Relaxed structures: Al2Ga2AsPSb2

In Al2Ga2AsPSb2, every Al atom was replaced by B or In. Each began in the structure of Al2Ga2AsPSb2, and the atoms and the lattice relaxed within its symmetry.

Al2Ga2AsPSb2 (Pm), relaxed in rSCAN (GPAW):
{"group": "Pm", "cell": {"a": 7.175, "b": 4.146, "c": 7.193, "beta": 109.33}, "sites": [["Al", "1a", 0.4996, 0, 0.5211], ["Al", "1a", 0.9952, 0, 0.9813], ["As", "1a", 0.8735, 0, 0.6226], ["Ga", "1b", 0.0112, 0.5, 0.5144], ["Ga", "1b", 0.4927, 0.5, 0.9805], ["P", "1b", 0.3758, 0.5, 0.6264], ["Sb", "1a", 0.3765, 0, 0.1283], ["Sb", "1b", 0.8754, 0.5, 0.1254]]}

In2Ga2AsPSb2 (Pm), relaxed in rSCAN (GPAW):
{"group": "Pm", "cell": {"a": 7.443, "b": 4.282, "c": 7.452, "beta": 109.85}, "sites": [["As", "1a", 0.8838, 0, 0.6135], ["Ga", "1b", 0.0129, 0.5, 0.5165], ["Ga", "1b", 0.492, 0.5, 0.9798], ["In", "1a", 0.4993, 0, 0.5183], ["In", "1a", 0.9947, 0, 0.9836], ["P", "1b", 0.3668, 0.5, 0.6353], ["Sb", "1a", 0.3843, 0, 0.1178], ["Sb", "1b", 0.8661, 0.5, 0.1354]]}
